Magnetic moments of CsMnW2O8 (P-1)

The starting structure is that of CsFeMo2O8 (P-3), with Fe replaced by Mn, and Mo replaced by W.

VASP relaxed the atoms and the lattice in PBE+U, with PBE PAW potentials (O, Mn_pv, Cs_sv, W_sv), a 520 eV cutoff, Gaussian smearing of 0.05 eV, U = 3.9 eV on Mn d, U = 6.2 eV on W d and 4×3×2 k-points along the computed cell's own vectors. r2SCAN was run once at that geometry, with no U, from the same starting spins. The spins are collinear and spin–orbit coupling is left out, so no moment has an orbital part. An atom's moment is the part within a sphere round it, so the atoms' moments needn't add up to the cell's. In a test, such moments on V to Ni lay typically 0.2 to 0.4 μB from measured ordered moments. In a test, a search of spin orders like the one below ended with antiparallel spins for three in four known antiferromagnets, and with parallel ones for seven in eight ferromagnets.

Computing times, on virtual CPUs of a shared Intel Xeon server
Method | k-points | Work | Runs | Total CPU time
PBE+U (VASP) | 4×3×2 | 1 cell of 24 atoms, relaxed | 52 | 27 h
r2SCAN (VASP) | 4×3×2 | 1 cell of 24 atoms, fixed geometry | 1 | 76 min
A total includes any relaxation, mostly from another method's geometry, and further runs for band edges, spin states, other properties or references, whose cells and meshes can differ.

A machine-learned potential finds that the relaxed structure, once disturbed, distorts and gains about 12 meV per atom or more. The PBE+U formation energy is against the pure elements, each relaxed by the same method but with no U on Mn or W. It includes the fitted corrections of Wang et al. (2021) that the Materials Project uses: −0.687 eV for each O, −1.668 eV for each Mn and −4.438 eV for each W. In a test on known compounds, such values lay typically 0.05 eV per atom from measured enthalpies, and over 0.18 in one case of ten. It doesn't show whether the crystal is stable against other compounds.

The crystal is triclinic (P-1). Its 24-atom cell in fractional coordinates:
a, b, c = 5.611, 8.798, 9.937 Å; α, β, γ = 90.53°, 95.98°, 85.85°
O 0.9883 0.6214 0.65
O 0.5117 0.3786 0.85
O 0.0432 0.8297 0.8766
O 0.8077 0.9433 0.6
O 0.3295 0.8517 0.6382
O 0.4568 0.1703 0.6234
O 0.6923 0.0567 0.9
O 0.1705 0.1483 0.8618
O 0.4883 0.6214 0.15
O 0.0117 0.3786 0.35
O 0.5432 0.8297 0.3766
O 0.3077 0.9433 0.1
O 0.8295 0.8517 0.1382
O 0.9568 0.1703 0.1234
O 0.1923 0.0567 0.4
O 0.6705 0.1483 0.3618
Mn 0 0 0
Mn 0.5 0 0.5
Cs 0 0.5 0
Cs 0.5 0.5 0.5
W 0.0396 0.8146 0.69
W 0.4604 0.1854 0.81
W 0.5396 0.8146 0.19
W 0.9604 0.1854 0.31

Spin moments in μB, in the same order of atoms:
PBE+U: 0.00 0.00 −0.02 0.01 −0.02 0.02 −0.01 0.02 0.00 0.00 0.02 −0.01 0.02 −0.02 0.01 −0.02 3.83 −3.83 0.00 0.00 −0.02 0.02 0.02 −0.02
r2SCAN: 0.00 0.00 −0.01 0.00 −0.03 0.01 0.00 0.03 0.00 0.00 0.01 0.00 0.03 −0.01 0.00 −0.03 3.71 −3.71 0.00 0.00 −0.02 0.02 0.02 −0.02

Property | Method and value
Net spin moment of the 24-atom cell | PBE+U gives 0.00 μB, r2SCAN gives 0.00 μB
Formation energy | PBE+U gives −2.147 eV/atom
Volume | PBE+U gives 20.27 Å³ per atom

In PBE+U the state given has antiparallel spins that cancel, and a gap at the computed k-points. Its spins started with sizes of 5 μB on Mn. The cell was doubled to hold this order. The crystal was first relaxed from a start with parallel spins, and two other patterns of signs were then tried at that geometry. The lower lay 166 meV per atom of Mn below the first state, so it was relaxed in its turn and is the one given. The first had parallel spins, with a net moment of 8.00 μB for this cell. An order that wasn't tried may lie lower. The relaxation kept the symmetry of the atoms and their starting spins. Any distortions of under 0.02 Å were then averaged out. The crystal started in the space group P-3 and ended in P-1. That change may belong to this one state at 0 K, and need not be seen in a sample.